Relaxed structures: RbSb2

Films of RbSb2 with (110) faces were cut to different thicknesses. Each has the bulk's composition, and bare surfaces. The in-plane lattice was held at the bulk's, and all atoms relaxed.

RbSb2 (C2/m), relaxed in PBEsol (our DFT code):
{"group": "C2/m", "cell": {"a": 13.868, "b": 4.17, "c": 8.476, "beta": 104.28}, "sites": [["Rb", "4i", 0.1666, 0, 0.1982], ["Sb", "4i", 0.0625, 0.5, 0.8163], ["Sb", "4i", 0.0957, 0, 0.6088]]}

The (110) surface of RbSb2 (C2/m), 4.0 Å film, relaxed in PBEsol (our DFT code):
6
Lattice="8.4757 0 0 -1.7102 7.0358 0 0 0 16.4845" pbc="T T F"
Rb 1.432 2.636 6.796
Sb -0.352 5.981 7.51
Sb 2.216 6.79 8.065
Sb 4.549 2.717 8.419
Sb 7.117 3.525 8.975
Rb 5.334 6.871 9.688

The (110) surface of RbSb2 (C2/m), 4.0 Å film, relaxed in r2SCAN (VASP):
6
Lattice="8.7158 -0.0511 0 -1.8011 7.1238 0 0 0 16.4845" pbc="T T F"
Rb 1.535 2.756 6.847
Sb -0.408 6.091 7.52
Sb 2.181 6.85 8.009
Sb 4.719 2.722 8.476
Sb 7.307 3.481 8.965
Rb 5.364 6.815 9.638

The (110) surface of RbSb2 (C2/m), 8.0 Å film, relaxed in PBEsol (our DFT code):
12
Lattice="8.4757 0 0 -1.7102 7.0358 0 0 0 20.4671" pbc="T T F"
Rb 0.571 2.526 6.374
Sb -0.462 5.974 7.117
Sb 2.058 6.408 8.033
Sb 3.709 2.253 8.274
Rb 5.566 6.688 9.729
Sb 5.845 3.078 10.078
Sb 2.631 0.629 10.389
Rb 1.199 4.055 10.738
Sb 4.767 1.454 12.193
Sb 4.707 4.334 12.434
Sb 7.227 4.768 13.35
Rb 7.904 1.181 14.093

The (110) surface of RbSb2 (C2/m), 8.0 Å film, relaxed in r2SCAN (VASP):
12
Lattice="8.7158 -0.0511 0 -1.8011 7.1238 0 0 0 20.4671" pbc="T T F"
Rb 0.667 2.81 6.27
Sb -0.554 6.265 6.835
Sb 1.868 6.562 8.017
Sb 3.805 2.331 8.313
Rb 5.596 6.595 9.466
Sb 6.065 2.939 10.046
Sb 2.629 0.757 10.421
Rb 1.296 4.226 11.001
Sb 4.888 1.366 12.154
Sb 5.024 4.258 12.45
Sb 7.446 4.555 13.633
Rb 8.026 0.887 14.197

The (110) surface of RbSb2 (C2/m), 15.9 Å film, relaxed in PBEsol (our DFT code):
24
Lattice="8.4757 0 0 -1.7102 7.0358 0 0 0 28.4323" pbc="T T F"
Sb 1.064 6.077 6.538
Rb 1.89 2.58 6.939
Sb 5.755 1.684 7.919
Rb 6.078 5.629 7.97
Sb 2.117 6.903 8.879
Sb 7.147 2.77 10.065
Sb 1.57 0.915 10.417
Rb 1.346 4.576 11.52
Sb 5.001 3.58 11.756
Sb 3.4 1.288 12.548
Rb 7.22 0.151 12.763
Sb 6.769 3.703 13.957
Sb 1.707 2.475 14.475
Rb 1.256 6.027 15.669
Sb 5.075 4.89 15.885
Sb 3.475 2.598 16.676
Rb 7.129 1.602 16.913
Sb 6.905 5.263 18.016
Sb 1.329 3.408 18.367
Sb 4.648 6.311 19.553
Rb 2.398 0.548 20.462
Sb 2.72 4.493 20.513
Rb 6.586 3.598 21.493
Sb 7.411 0.1 21.894
